Trigonal InB4NSb4 from first principles

This crystal was built from InGa4NAs4 (R3m; itself made from GaAs by substitution) by replacing Ga by B, then replacing As by Sb.

The geometry is from r2SCAN (our DFT code, 500 eV cutoff) under symmetry constraints. Values from PBEsol (our DFT code), the machine-learned potential PET-MAD-S 1.6 and PBEsol+D3(BJ) (VASP) follow a separate relaxation.

Computing times, on virtual CPUs of a shared AMD EPYC server
Method | k-points | One run
r2SCAN (our DFT code) | 10×10×10 | 2.9 min on 1 CPU
PBEsol (our DFT code) | 10×10×10 | 1.8 min on 1 CPU
PBEsol+D3(BJ) (VASP) | 10×10×10 | not given
r2SCAN+SOC (our DFT code) | 10×10×10 | 3 min on 2 CPUs
HSE06 (our DFT code) | 10×10×10 | 62 s on 16 CPUs
PET-MAD-S 1.6 | n/a | under 1 s on 1 CPU
One run is the wall time to compute the 10-atom cell from scratch, at fixed geometry with those k-points, plus any analysis of its bands, orbitals and charges, which differs between methods.

The density of states is a broadened average over interpolated bands, and can be 20% or more from the value at the Fermi level itself.

The crystal is trigonal (R3m). Its primitive cell in POSCAR format:
InB4NSb4
1.0
0 -1.8433 -3.1926
0 -3.6865 0
-15.1395 0 2.1284
N B Sb In
1 4 4 1
Direct
0.4791 0.7604 0.7187
0.0044 0.9978 0.0065
0.8047 0.5976 0.2071
0.6052 0.1974 0.4078
0.4114 0.7943 0.6171
0.1046 0.9477 0.1569
0.905 0.5475 0.3575
0.7051 0.1475 0.5576
0.3036 0.3482 0.9553
0.177 0.4115 0.7654

At 0 K, r2SCAN finds no imaginary vibration at the zone centre. In r2SCAN it is unstable against its elements.

Property | r2SCAN | PBEsol | PET-MAD-S 1.6 | PBEsol+D3(BJ)
Formation energy (eV/atom) | 0.209 | 0.258 | 0.187 | 0.246
Volume per atom (Å³) | 17.82 | 17.56 | 17.77 | 17.20
Bulk modulus (GPa) | n/a | n/a | 97 | n/a
Density of states at E_F (states/eV per atom) | 0.06 | 0.07 | n/a | 0.08
Highest phonon at Γ (cm⁻¹) | 855 | 886 | 902 | n/a

It has no band gap in r2SCAN. It has none in HSE06 either.